Tetragonal Pb2ZrTiN4 from first principles

Pb2ZrTiN4 was built from Ba2ZrTiN4 (P4mm) by replacing Ba by Pb.

Method
VASP relaxed the cell in HSE06, with PBE PAW potentials (N, Ti_sv, Zr_sv, Pb_d), a 520 eV cutoff, Gaussian smearing of 0.02 eV, 25% exact exchange screened at 0.2 1/Å, and energies, forces and stresses corrected to twice the k-points along each axis by r2SCAN's change. A copy was also relaxed with r2SCAN (VASP) and the machine-learned potential PET-MAD-S 1.6.

Computing times, on virtual CPUs of a shared Intel Xeon server
Method | k-points | One run
HSE06 (VASP) | 4×4×2 | 5.6 min on 16 CPUs
r2SCAN (VASP) | 6×6×3 | 3.2 min on 1 CPU
r2SCAN+rVV10 (VASP) | 6×6×3 | 4.4 min on 1 CPU
M05-2X (VASP) | 4×4×2 | 5 min on 16 CPUs
PET-MAD-S 1.6 | n/a | under 1 s on 1 CPU
One run is the wall time to compute the 8-atom cell from scratch, at fixed geometry with those k-points, plus any analysis of its bands, orbitals and charges, which differs between methods. Semilocal runs correct the energies, forces and stresses of HSE06 (VASP) for a coarse k-mesh, and a single run's time leaves them out.

A machine-learned potential finds that this structure, once disturbed, distorts and gains at least 14 meV per atom. Spin-orbit coupling is left out of the properties listed below, though the crystal holds Pb. The HSE06 k-mesh is coarse, which can put its gap about 0.05 eV off.

Properties
Method | Band gap (eV) | Formation energy (eV/atom) | Volume per atom (Å³) | Harmonic-mean electron mass (m_e)
HSE06 | 1.12 | −0.666 | 15.24 | 0.311
r2SCAN | 0.74 | −0.813 | 15.43 | n/a
PET-MAD-S 1.6 | n/a | −0.828 | 15.30 | n/a

M05-2X typically makes a semiconductor's gap 2.1 eV too wide. The hybrid M05-2X in the program VASP disagrees on the band gap, giving 3.62 eV. PBEsol in the program VASP disagrees on the band gap, giving 0.29 eV. LMBJ in the program VASP has no result, as it failed a test of convergence.

Stability
At 0 K, PET-MAD-S 1.6 finds it unstable, with imaginary vibration at the zone centre (down to 127i cm⁻¹).

Structure
The crystal is tetragonal (P4mm). Its primitive cell in fractional coordinates:
a, b, c = 3.958, 3.958, 7.784 Å; α, β, γ = 90°, 90°, 90°
N 0 0 0.3211
N 0.5 0.5 0.0096
N 0.5 0 0.6909
N 0 0.5 0.6909
Ti 0.5 0.5 0.7725
Zr 0 0 0.5869
Pb 0 0 0.0252
Pb 0.5 0.5 0.3074